Relaxed structures: SrMgSi

In SrMgSi, every Si atom was replaced by Ge or Sn. Each began in the structure of SrMgSi, and the atoms and the lattice relaxed within its symmetry.

SrMgSi (Pnma), relaxed in LDA (GPAW):
{"group": "Pnma", "cell": {"a": 7.653, "b": 4.545, "c": 8.227}, "sites": [["Mg", "4c", 0.1473, 0.25, 0.4324], ["Si", "4c", 0.2172, 0.75, 0.6082], ["Sr", "4c", 0.0132, 0.25, 0.814]]}

SrMgSi (Pnma), relaxed in N12 (VASP):
{"group": "Pnma", "cell": {"a": 7.616, "b": 4.542, "c": 8.137}, "sites": [["Mg", "4c", 0.148, 0.25, 0.4316], ["Si", "4c", 0.2148, 0.75, 0.6085], ["Sr", "4c", 0.0117, 0.25, 0.8139]]}

SrMgGe (Pnma), relaxed in LDA (GPAW):
{"group": "Pnma", "cell": {"a": 7.676, "b": 4.555, "c": 8.314}, "sites": [["Ge", "4c", 0.2194, 0.75, 0.6093], ["Mg", "4c", 0.1458, 0.25, 0.4339], ["Sr", "4c", 0.0145, 0.25, 0.8149]]}

SrMgGe (Pnma), relaxed in N12 (VASP):
{"group": "Pnma", "cell": {"a": 7.724, "b": 4.595, "c": 8.424}, "sites": [["Ge", "4c", 0.2189, 0.75, 0.6123], ["Mg", "4c", 0.1449, 0.25, 0.436], ["Sr", "4c", 0.0136, 0.25, 0.8154]]}

SrMgSn (Pnma), relaxed in LDA (GPAW):
{"group": "Pnma", "cell": {"a": 7.991, "b": 4.818, "c": 8.589}, "sites": [["Mg", "4c", 0.1524, 0.25, 0.4293], ["Sn", "4c", 0.2206, 0.75, 0.6049], ["Sr", "4c", 0.0091, 0.25, 0.8076]]}

SrMgSn (Pnma), relaxed in N12 (VASP):
{"group": "Pnma", "cell": {"a": 8.018, "b": 4.925, "c": 8.664}, "sites": [["Mg", "4c", 0.1585, 0.25, 0.4289], ["Sn", "4c", 0.2183, 0.75, 0.6036], ["Sr", "4c", 0.0065, 0.25, 0.8042]]}

SrMgGe (Pnma), held on the lattice of SrMgSi, relaxed in r2SCAN (VASP):
{"group": "Pnma", "cell": {"a": 7.815, "b": 4.605, "c": 8.446}, "sites": [["Ge", "4c", 0.2183, 0.75, 0.6083], ["Mg", "4c", 0.143, 0.25, 0.4348], ["Sr", "4c", 0.0146, 0.25, 0.8156]]}

SrMgGe (Pnma), held on the lattice of SrMgSi, relaxed in PBEsol (VASP):
{"group": "Pnma", "cell": {"a": 7.733, "b": 4.586, "c": 8.351}, "sites": [["Ge", "4c", 0.2193, 0.75, 0.6096], ["Mg", "4c", 0.1458, 0.25, 0.4338], ["Sr", "4c", 0.0145, 0.25, 0.8152]]}

SrMgGe (Pnma), held on the lattice of SrMgSi, relaxed in LDA (GPAW):
{"group": "Pnma", "cell": {"a": 7.653, "b": 4.545, "c": 8.228}, "sites": [["Ge", "4c", 0.2188, 0.75, 0.6087], ["Mg", "4c", 0.1469, 0.25, 0.4327], ["Sr", "4c", 0.0137, 0.25, 0.8144]]}

SrMgGe (Pnma), held on the lattice of SrMgSi, relaxed in N12 (VASP):
{"group": "Pnma", "cell": {"a": 7.616, "b": 4.542, "c": 8.138}, "sites": [["Ge", "4c", 0.2168, 0.75, 0.6099], ["Mg", "4c", 0.1483, 0.25, 0.4326], ["Sr", "4c", 0.0113, 0.25, 0.8143]]}
